Relaxed structures: Ti3Cu4

Biaxial strain was applied to Ti3Cu4 in the (001) plane. Positive strain is tensile. The atoms and the rest of the lattice relaxed, so that the only stress is the imposed one.

Ti3Cu4 (I4/mmm), -2.4% biaxial strain in the (001) plane, spin-polarized, relaxed in r2SCAN (VASP):
{"group": "I4/mmm", "cell": {"a": 3.041, "c": 20.377}, "sites": [["Cu", "4e", 0, 0, 0.1337], ["Cu", "4e", 0, 0, 0.4287], ["Ti", "2a", 0, 0, 0], ["Ti", "4e", 0, 0, 0.2927]]}

Ti3Cu4 (I4/mmm), -2.4% biaxial strain in the (001) plane, spin-polarized, relaxed in PBEsol (Quantum ESPRESSO) (doubtful):
{"group": "I4/mmm", "cell": {"a": 3.022, "c": 20.142}, "sites": [["Cu", "4e", 0, 0, 0.1341], ["Cu", "4e", 0, 0, 0.4291], ["Ti", "2a", 0, 0, 0], ["Ti", "4e", 0, 0, 0.2925]]}

Ti3Cu4 (I4/mmm), -1.2% biaxial strain in the (001) plane, spin-polarized, relaxed in r2SCAN (VASP):
{"group": "I4/mmm", "cell": {"a": 3.079, "c": 20.074}, "sites": [["Cu", "4e", 0, 0, 0.134], ["Cu", "4e", 0, 0, 0.429], ["Ti", "2a", 0, 0, 0], ["Ti", "4e", 0, 0, 0.2928]]}

Ti3Cu4 (I4/mmm), -1.2% biaxial strain in the (001) plane, spin-polarized, relaxed in PBEsol (Quantum ESPRESSO) (doubtful):
{"group": "I4/mmm", "cell": {"a": 3.059, "c": 19.842}, "sites": [["Cu", "4e", 0, 0, 0.1344], ["Cu", "4e", 0, 0, 0.4293], ["Ti", "2a", 0, 0, 0], ["Ti", "4e", 0, 0, 0.2926]]}

Ti3Cu4 (I4/mmm), +1.2% biaxial strain in the (001) plane, spin-polarized, relaxed in r2SCAN (VASP):
{"group": "I4/mmm", "cell": {"a": 3.154, "c": 19.607}, "sites": [["Cu", "4e", 0, 0, 0.1345], ["Cu", "4e", 0, 0, 0.4296], ["Ti", "2a", 0, 0, 0], ["Ti", "4e", 0, 0, 0.2929]]}

Ti3Cu4 (I4/mmm), +1.2% biaxial strain in the (001) plane, spin-polarized, relaxed in PBEsol (Quantum ESPRESSO) (doubtful):
{"group": "I4/mmm", "cell": {"a": 3.134, "c": 19.376}, "sites": [["Cu", "4e", 0, 0, 0.1349], ["Cu", "4e", 0, 0, 0.4299], ["Ti", "2a", 0, 0, 0], ["Ti", "4e", 0, 0, 0.2928]]}

Ti3Cu4 (I4/mmm), +2.4% biaxial strain in the (001) plane, spin-polarized, relaxed in r2SCAN (VASP):
{"group": "I4/mmm", "cell": {"a": 3.191, "c": 19.414}, "sites": [["Cu", "4e", 0, 0, 0.1349], ["Cu", "4e", 0, 0, 0.43], ["Ti", "2a", 0, 0, 0], ["Ti", "4e", 0, 0, 0.293]]}

Ti3Cu4 (I4/mmm), +2.4% biaxial strain in the (001) plane, spin-polarized, relaxed in PBEsol (Quantum ESPRESSO) (doubtful):
{"group": "I4/mmm", "cell": {"a": 3.171, "c": 19.181}, "sites": [["Cu", "4e", 0, 0, 0.1352], ["Cu", "4e", 0, 0, 0.4302], ["Ti", "2a", 0, 0, 0], ["Ti", "4e", 0, 0, 0.2929]]}

Ti3Cu4 (I4/mmm), +2.4% biaxial strain in the (001) plane, other dimensions held, spin-polarized, relaxed in r2SCAN (VASP):
{"group": "I4/mmm", "cell": {"a": 3.191, "c": 19.824}, "sites": [["Cu", "4e", 0, 0, 0.1344], ["Cu", "4e", 0, 0, 0.4298], ["Ti", "2a", 0, 0, 0], ["Ti", "4e", 0, 0, 0.293]]}

Ti3Cu4 (I4/mmm), +2.4% biaxial strain in the (001) plane, other dimensions held, spin-polarized, relaxed in PBEsol (Quantum ESPRESSO) (doubtful):
{"group": "I4/mmm", "cell": {"a": 3.171, "c": 19.596}, "sites": [["Cu", "4e", 0, 0, 0.1347], ["Cu", "4e", 0, 0, 0.4301], ["Ti", "2a", 0, 0, 0], ["Ti", "4e", 0, 0, 0.2929]]}
